Relaxed structures: Ca2MnSbO6

One point defect at a time was put into Ca2MnSbO6: Sb vacancy; Ca-on-Sb antisite; H interstitial. The perfect cell has 40 atoms. Its lattice was held, and the atoms relaxed.

A neutral Sb vacancy in Ca2MnSbO6 (C2/m), 40-atom cell, spin-polarized, not the ground state, relaxed in r2SCAN:
{"group": "C2/m", "cell": {"a": 10.787, "b": 10.801, "c": 9.644, "beta": 122.64}, "sites": [["Ca", "4i", 0.1315, 0, 0.297], ["Ca", "4i", 0.1491, 0.5, 0.2543], ["Ca", "8j", 0.1278, 0.2271, 0.7344], ["Mn", "4f", 0.25, 0.25, 0.5], ["Mn", "4i", 0.2478, 0.5, 0.9842], ["O", "4i", 0.0657, 0.5, 0.7361], ["O", "4i", 0.1146, 0, 0.8035], ["O", "8j", 0.0787, 0.246, 0.2486], ["O", "8j", 0.1476, 0.3741, 0.0436], ["O", "8j", 0.1495, 0.3688, 0.5527], ["O", "8j", 0.159, 0.1283, 0.536], ["O", "8j", 0.1629, 0.1232, 0.0724], ["Sb", "2d", 0, 0.5, 0.5], ["Sb", "4g", 0, 0.2452, 0]]}

A neutral Sb vacancy in Ca2MnSbO6 (C2/m), 40-atom cell, spin-polarized, not the ground state, relaxed in PBEsol:
{"group": "C2/m", "cell": {"a": 10.779, "b": 10.782, "c": 9.587, "beta": 122.59}, "sites": [["Ca", "4i", 0.132, 0, 0.3016], ["Ca", "4i", 0.1488, 0.5, 0.2533], ["Ca", "8j", 0.1299, 0.2275, 0.7355], ["Mn", "4f", 0.25, 0.25, 0.5], ["Mn", "4i", 0.2472, 0.5, 0.9828], ["O", "4i", 0.065, 0.5, 0.7386], ["O", "4i", 0.1143, 0, 0.8052], ["O", "8j", 0.0772, 0.2426, 0.2507], ["O", "8j", 0.149, 0.3741, 0.046], ["O", "8j", 0.1505, 0.3681, 0.5546], ["O", "8j", 0.1632, 0.1283, 0.5409], ["O", "8j", 0.1664, 0.1225, 0.0768], ["Sb", "2d", 0, 0.5, 0.5], ["Sb", "4g", 0, 0.244, 0]]}

A neutral Sb vacancy in Ca2MnSbO6 (C2/m), 40-atom cell, spin-polarized, not the ground state, relaxed in r2SCAN+rVV10:
{"group": "C2/m", "cell": {"a": 10.788, "b": 10.773, "c": 9.598, "beta": 122.84}, "sites": [["Ca", "4i", 0.1315, 0, 0.2945], ["Ca", "4i", 0.1493, 0.5, 0.2553], ["Ca", "8j", 0.1263, 0.2257, 0.7334], ["Mn", "4f", 0.25, 0.25, 0.5], ["Mn", "4i", 0.2473, 0.5, 0.9838], ["O", "4i", 0.0664, 0.5, 0.7373], ["O", "4i", 0.1137, 0, 0.8022], ["O", "8j", 0.0797, 0.2475, 0.2495], ["O", "8j", 0.1478, 0.3745, 0.0436], ["O", "8j", 0.1495, 0.3688, 0.5527], ["O", "8j", 0.1575, 0.128, 0.5341], ["O", "8j", 0.1628, 0.1233, 0.0726], ["Sb", "2d", 0, 0.5, 0.5], ["Sb", "4g", 0, 0.2457, 0]]}

A neutral Ca-on-Sb antisite in Ca2MnSbO6 (C2/m), 40-atom cell, spin-polarized, not the ground state, relaxed in r2SCAN:
{"group": "C2/m", "cell": {"a": 10.787, "b": 10.801, "c": 9.644, "beta": 122.64}, "sites": [["Ca", "2c", 0, 0, 0.5], ["Ca", "4i", 0.1369, 0, 0.2635], ["Ca", "4i", 0.1407, 0.5, 0.2539], ["Ca", "8j", 0.1368, 0.2466, 0.7473], ["Mn", "4f", 0.25, 0.25, 0.5], ["Mn", "4i", 0.2482, 0, 0.003], ["O", "4i", 0.074, 0.5, 0.7427], ["O", "4i", 0.1029, 0, 0.7905], ["O", "8j", 0.07, 0.2376, 0.2377], ["O", "8j", 0.15, 0.3737, 0.5502], ["O", "8j", 0.1502, 0.3748, 0.0468], ["O", "8j", 0.16, 0.121, 0.0648], ["O", "8j", 0.1706, 0.1334, 0.5629], ["Sb", "2d", 0, 0.5, 0.5], ["Sb", "4g", 0, 0.2464, 0]]}

A neutral Ca-on-Sb antisite in Ca2MnSbO6 (C2/m), 40-atom cell, spin-polarized, not the ground state, relaxed in PBEsol:
{"group": "C2/m", "cell": {"a": 10.779, "b": 10.782, "c": 9.587, "beta": 122.59}, "sites": [["Ca", "2c", 0, 0, 0.5], ["Ca", "4i", 0.1372, 0, 0.2641], ["Ca", "4i", 0.1417, 0.5, 0.2545], ["Ca", "8j", 0.1376, 0.2465, 0.7478], ["Mn", "4f", 0.25, 0.25, 0.5], ["Mn", "4i", 0.2483, 0, 0.0031], ["O", "4i", 0.0734, 0.5, 0.7447], ["O", "4i", 0.1021, 0, 0.7903], ["O", "8j", 0.071, 0.2369, 0.2417], ["O", "8j", 0.1516, 0.373, 0.552], ["O", "8j", 0.1519, 0.3751, 0.0492], ["O", "8j", 0.1617, 0.1207, 0.0669], ["O", "8j", 0.171, 0.1331, 0.5635], ["Sb", "2d", 0, 0.5, 0.5], ["Sb", "4g", 0, 0.2463, 0]]}

A neutral Ca-on-Sb antisite in Ca2MnSbO6 (C2/m), 40-atom cell, spin-polarized, not the ground state, relaxed in r2SCAN+rVV10:
{"group": "C2/m", "cell": {"a": 10.788, "b": 10.773, "c": 9.598, "beta": 122.84}, "sites": [["Ca", "2c", 0, 0, 0.5], ["Ca", "4i", 0.1365, 0, 0.2649], ["Ca", "4i", 0.1403, 0.5, 0.2536], ["Ca", "8j", 0.1361, 0.2459, 0.7471], ["Mn", "4f", 0.25, 0.25, 0.5], ["Mn", "4i", 0.2489, 0, 0.0041], ["O", "4i", 0.0748, 0.5, 0.7441], ["O", "4i", 0.1027, 0, 0.7897], ["O", "8j", 0.0712, 0.238, 0.2395], ["O", "8j", 0.1496, 0.3736, 0.5498], ["O", "8j", 0.1499, 0.3748, 0.0462], ["O", "8j", 0.1601, 0.1212, 0.0651], ["O", "8j", 0.1703, 0.133, 0.562], ["Sb", "2d", 0, 0.5, 0.5], ["Sb", "4g", 0, 0.2462, 0]]}

A neutral H interstitial in Ca2MnSbO6 (C2/m), 40-atom cell, spin-polarized, not the ground state, relaxed in r2SCAN:
{"group": "C2/m", "cell": {"a": 10.787, "b": 10.801, "c": 9.644, "beta": 122.64}, "sites": [["Ca", "4i", 0.1373, 0.5, 0.2511], ["Ca", "4i", 0.144, 0, 0.2786], ["Ca", "8j", 0.136, 0.2527, 0.7494], ["H", "2a", 0, 0, 0], ["Mn", "4f", 0.25, 0.25, 0.5], ["Mn", "4i", 0.2492, 0, 0.0016], ["O", "4i", 0.0689, 0.5, 0.7338], ["O", "4i", 0.0716, 0, 0.7336], ["O", "8j", 0.066, 0.2529, 0.234], ["O", "8j", 0.1405, 0.1134, 0.0564], ["O", "8j", 0.152, 0.3724, 0.5529], ["O", "8j", 0.1542, 0.1255, 0.5516], ["O", "8j", 0.1581, 0.3715, 0.0554], ["Sb", "2c", 0, 0, 0.5], ["Sb", "2d", 0, 0.5, 0.5], ["Sb", "4g", 0, 0.2514, 0]]}

A neutral H interstitial in Ca2MnSbO6 (C2/m), 40-atom cell, spin-polarized, not the ground state, relaxed in PBEsol:
{"group": "C2/m", "cell": {"a": 10.779, "b": 10.782, "c": 9.587, "beta": 122.59}, "sites": [["Ca", "4i", 0.1387, 0.5, 0.2526], ["Ca", "4i", 0.1451, 0, 0.2797], ["Ca", "8j", 0.136, 0.2527, 0.7493], ["H", "2a", 0, 0, 0], ["Mn", "4f", 0.25, 0.25, 0.5], ["Mn", "4i", 0.2485, 0, 0.0016], ["O", "4i", 0.0694, 0.5, 0.7374], ["O", "4i", 0.0714, 0, 0.7369], ["O", "8j", 0.067, 0.2539, 0.2363], ["O", "8j", 0.1414, 0.1123, 0.057], ["O", "8j", 0.1533, 0.3719, 0.5546], ["O", "8j", 0.1556, 0.1258, 0.5535], ["O", "8j", 0.1607, 0.3727, 0.0565], ["Sb", "2c", 0, 0, 0.5], ["Sb", "2d", 0, 0.5, 0.5], ["Sb", "4g", 0, 0.2521, 0]]}

A neutral H interstitial in Ca2MnSbO6 (C2/m), 40-atom cell, spin-polarized, not the ground state, relaxed in r2SCAN+rVV10:
{"group": "C2/m", "cell": {"a": 10.788, "b": 10.773, "c": 9.598, "beta": 122.84}, "sites": [["Ca", "4i", 0.1369, 0.5, 0.2511], ["Ca", "4i", 0.1438, 0, 0.2793], ["Ca", "8j", 0.1356, 0.2528, 0.7495], ["H", "2a", 0, 0, 0], ["Mn", "4f", 0.25, 0.25, 0.5], ["Mn", "4i", 0.2491, 0, 0.0016], ["O", "4i", 0.0696, 0.5, 0.7353], ["O", "4i", 0.0723, 0, 0.7352], ["O", "8j", 0.0668, 0.2528, 0.2353], ["O", "8j", 0.1407, 0.1135, 0.0567], ["O", "8j", 0.1518, 0.3724, 0.5527], ["O", "8j", 0.1541, 0.1254, 0.5516], ["O", "8j", 0.158, 0.3715, 0.0552], ["Sb", "2c", 0, 0, 0.5], ["Sb", "2d", 0, 0.5, 0.5], ["Sb", "4g", 0, 0.2513, 0]]}
